Relaxed structures: Ti6C2N

In Ti6C2N, a fraction x of the C atoms was replaced by O. Every composition used one cell of 18 atoms with 4 of these sites, and the atoms and the lattice relaxed.

Ti6C2N (P42/mnm), relaxed in PBEsol (our DFT code):
{"group": "P4_2/mnm", "cell": {"a": 4.955, "c": 9.215}, "sites": [["C", "4e", 0, 0, 0.3325], ["N", "2a", 0, 0, 0], ["Ti", "4f", 0.2033, 0.7967, 0.5], ["Ti", "8j", 0.2014, 0.7986, 0.1639]]}

Ti6C2N (P42/mnm), relaxed in N12 (VASP):
{"group": "P4_2/mnm", "cell": {"a": 4.932, "c": 9.182}, "sites": [["C", "4e", 0, 0, 0.3328], ["N", "2a", 0, 0, 0], ["Ti", "4f", 0.2027, 0.7973, 0.5], ["Ti", "8j", 0.2013, 0.7987, 0.1646]]}

Ti6C2N (P42/mnm), relaxed in HSE06 (our DFT code):
{"group": "P4_2/mnm", "cell": {"a": 4.961, "c": 9.226}, "sites": [["C", "4e", 0, 0, 0.3321], ["N", "2a", 0, 0, 0], ["Ti", "4f", 0.2023, 0.7977, 0.5], ["Ti", "8j", 0.2013, 0.7987, 0.1639]]}

Ti6C2N (P42/mnm), relaxed in HSE12s (our DFT code):
{"group": "P4_2/mnm", "cell": {"a": 4.95, "c": 9.203}, "sites": [["C", "4e", 0, 0, 0.3321], ["N", "2a", 0, 0, 0], ["Ti", "4f", 0.2022, 0.7978, 0.5], ["Ti", "8j", 0.2013, 0.7987, 0.1639]]}

Ti12C3ON2 (Cmm2), relaxed in PBEsol (our DFT code):
{"group": "Cmm2", "cell": {"a": 6.981, "b": 6.99, "c": 9.148}, "sites": [["C", "2a", 0, 0, 0.6657], ["C", "2b", 0, 0.5, 0.1677], ["C", "2b", 0, 0.5, 0.8325], ["N", "2a", 0, 0, 0.0016], ["N", "2b", 0, 0.5, 0.4995], ["O", "2a", 0, 0, 0.3331], ["Ti", "4d", 0.2013, 0, 0.8363], ["Ti", "4d", 0.2034, 0, 0.1667], ["Ti", "4d", 0.2047, 0, 0.497], ["Ti", "4e", 0, 0.2961, 0.0009], ["Ti", "4e", 0, 0.2983, 0.3359], ["Ti", "4e", 0, 0.2983, 0.6631]]}

Ti12C3ON2 (Cmm2), relaxed in HSE12s (our DFT code):
{"group": "Cmm2", "cell": {"a": 6.973, "b": 6.989, "c": 9.129}, "sites": [["C", "2a", 0, 0, 0.6666], ["C", "2b", 0, 0.5, 0.1673], ["C", "2b", 0, 0.5, 0.8316], ["N", "2a", 0, 0, 0.0021], ["N", "2b", 0, 0.5, 0.5006], ["O", "2a", 0, 0, 0.3319], ["Ti", "4d", 0.2013, 0, 0.8369], ["Ti", "4d", 0.2032, 0, 0.4965], ["Ti", "4d", 0.2044, 0, 0.1666], ["Ti", "4e", 0, 0.297, 0.0007], ["Ti", "4e", 0, 0.2979, 0.6628], ["Ti", "4e", 0, 0.2998, 0.3365]]}

Ti6CON (P42nm), relaxed in PBEsol (our DFT code):
{"group": "P4_2nm", "cell": {"a": 4.927, "c": 9.072}, "sites": [["C", "2a", 0, 0, 0.6661], ["N", "2a", 0, 0, 0.0009], ["O", "2a", 0, 0, 0.333], ["Ti", "4c", 0.2019, 0.7981, 0.836], ["Ti", "4c", 0.2038, 0.7962, 0.166], ["Ti", "4c", 0.2053, 0.7947, 0.498]]}

Ti6CON (P42nm), relaxed in N12 (VASP):
{"group": "P4_2nm", "cell": {"a": 4.909, "c": 9.058}, "sites": [["C", "2a", 0, 0, 0.6663], ["N", "2a", 0, 0, 0.0006], ["O", "2a", 0, 0, 0.333], ["Ti", "4c", 0.2018, 0.7982, 0.8354], ["Ti", "4c", 0.2044, 0.7956, 0.1659], ["Ti", "4c", 0.205, 0.795, 0.4987]]}

Ti6CON (P42nm), relaxed in HSE06 (our DFT code):
{"group": "P4_2nm", "cell": {"a": 4.934, "c": 9.082}, "sites": [["C", "2a", 0, 0, 0.6659], ["N", "2a", 0, 0, 0.0022], ["O", "2a", 0, 0, 0.3319], ["Ti", "4c", 0.2006, 0.7994, 0.8365], ["Ti", "4c", 0.2046, 0.7954, 0.4977], ["Ti", "4c", 0.2052, 0.7948, 0.1658]]}

Ti6CON (P42nm), relaxed in HSE12s (our DFT code):
{"group": "P4_2nm", "cell": {"a": 4.923, "c": 9.056}, "sites": [["C", "2a", 0, 0, 0.6659], ["N", "2a", 0, 0, 0.0023], ["O", "2a", 0, 0, 0.3318], ["Ti", "4c", 0.2006, 0.7994, 0.8365], ["Ti", "4c", 0.2045, 0.7955, 0.4977], ["Ti", "4c", 0.2052, 0.7948, 0.1658]]}

Ti12CO3N2 (Cmm2), relaxed in PBEsol (our DFT code):
{"group": "Cmm2", "cell": {"a": 6.953, "b": 6.954, "c": 9.011}, "sites": [["C", "2b", 0, 0.5, 0.8339], ["N", "2a", 0, 0, 0.9998], ["N", "2b", 0, 0.5, 0.4991], ["O", "2a", 0, 0, 0.3335], ["O", "2a", 0, 0, 0.6663], ["O", "2b", 0, 0.5, 0.1673], ["Ti", "4d", 0.2024, 0.5, 0.6634], ["Ti", "4d", 0.2049, 0.5, 0.3345], ["Ti", "4d", 0.2054, 0.5, 0.0026], ["Ti", "4e", 0, 0.2036, 0.1661], ["Ti", "4e", 0, 0.2036, 0.834], ["Ti", "4e", 0, 0.2084, 0.4993]]}

Ti12CO3N2 (Cmm2), relaxed in HSE12s (our DFT code):
{"group": "Cmm2", "cell": {"a": 6.946, "b": 6.952, "c": 8.994}, "sites": [["C", "2b", 0, 0.5, 0.8339], ["N", "2a", 0, 0, 0.9985], ["N", "2b", 0, 0.5, 0.4992], ["O", "2a", 0, 0, 0.3342], ["O", "2a", 0, 0, 0.6674], ["O", "2b", 0, 0.5, 0.1673], ["Ti", "4d", 0.2011, 0.5, 0.663], ["Ti", "4d", 0.2041, 0.5, 0.3348], ["Ti", "4d", 0.2044, 0.5, 0.003], ["Ti", "4e", 0, 0.2021, 0.1654], ["Ti", "4e", 0, 0.2048, 0.8342], ["Ti", "4e", 0, 0.2084, 0.4994]]}

Ti6O2N (P42/mnm), relaxed in PBEsol (our DFT code):
{"group": "P4_2/mnm", "cell": {"a": 4.907, "c": 8.948}, "sites": [["N", "2a", 0, 0, 0], ["O", "4e", 0, 0, 0.3335], ["Ti", "4f", 0.2096, 0.7904, 0.5], ["Ti", "8j", 0.2053, 0.7947, 0.1655]]}

Ti6O2N (P42/mnm), relaxed in HSE06 (our DFT code):
{"group": "P4_2/mnm", "cell": {"a": 4.915, "c": 8.965}, "sites": [["N", "2a", 0, 0, 0], ["O", "4e", 0, 0, 0.3339], ["Ti", "4f", 0.2104, 0.7896, 0.5], ["Ti", "8j", 0.2051, 0.7949, 0.1651]]}

Ti6O2N (P42/mnm), relaxed in HSE12s (our DFT code):
{"group": "P4_2/mnm", "cell": {"a": 4.902, "c": 8.937}, "sites": [["N", "2a", 0, 0, 0], ["O", "4e", 0, 0, 0.334], ["Ti", "4f", 0.2105, 0.7895, 0.5], ["Ti", "8j", 0.2052, 0.7948, 0.1651]]}
